Computed properties of BaCo2F6 (P-31m)

The starting structure is a calculated one from the Alexandria database (agm005711753).

Our DFT code relaxed the cell in HSE06, with our DFT code's soft PAW datasets, plane waves to 420 eV, Gaussian smearing of 0.02 eV. A copy was also relaxed with r2SCAN (our DFT code) and the machine-learned potential PET-OMat-S.

Computing times, on virtual CPUs of a shared Intel Xeon server
Method | k-points | One run
HSE06 (our DFT code) | 6×6×5 | 90 s on 6 CPUs
r2SCAN (our DFT code) | 6×6×5 | 58 s on 2 CPUs
r2SCAN+rVV10 (our DFT code) | 6×6×5 | 55 s on 1 CPU
HISS (our DFT code) | 3×3×3 | 90 s on 1 CPU
PET-OMat-S | n/a | under 1 s on 1 CPU
PBEsol+DMFT (w2dynamics) | 8×8×6 | not given
One run is the wall time to compute the 9-atom cell from scratch, at fixed geometry with those k-points, plus any analysis of its bands, orbitals and charges, which differs between methods. Semilocal runs correct the energies, forces and stresses of HISS (our DFT code) for a coarse k-mesh, and a single run's time leaves them out. DMFT's k-points and times are for primitive cells, which can have fewer atoms, and one run covers its bands and all the iterations of its loop.

Bulk BaCo2F6 was computed with parallel spins. At its relaxed geometry under PBEsol, the lower of two antiparallel starts ends within 15 meV per magnetic atom, so the true order is left open.

Property | HSE06 | r2SCAN | PET-OMat-S
Band gap (eV) | 5.07 | 1.87 | n/a
Formation energy (eV/atom) | −3.060 | −2.876 | n/a
Spin moment per atom (μB) | 0.67 | 0.67 | n/a
Volume per atom (Å³) | 15.84 | 15.63 | 16.19
Bulk modulus (GPa) | n/a | n/a | 61
Shear modulus (GPa) | n/a | n/a | 20

Local-orbital PBEsol in the program SIESTA disagrees on the band gap, giving 0.17 eV. PBEsol in our DFT code disagrees on the band gap, giving 0.32 eV. Dynamical mean-field theory (PBEsol+DMFT in w2dynamics; U = 8.1 eV and J = 0.88 eV on Co d; a static U of 12 eV on F p) describes the paramagnet at 600 K. Such results depend on U and J. The paramagnet is an insulator, but the Monte Carlo doesn't settle the size of its gap. It has unscreened d moments of up to 2.9 μB.

At 0 K, PBEsol in our DFT code finds no imaginary vibration at the zone centre, though PET-OMat-S finds a vibration that is very soft or unstable.

{"space_group": "P-31m (No. 162)", "abc_angstrom": [5.448, 5.448, 5.544], "angles": [90, 90, 120], "sites": [["F", "6k", 0, 0.3679, 0.3005], ["Co", "2d", 0.3333, 0.6667, 0.5], ["Ba", "1a", 0, 0, 0]]}

Ba has 6 F at 2.61 Å; Co has 6 F at 2.05 Å.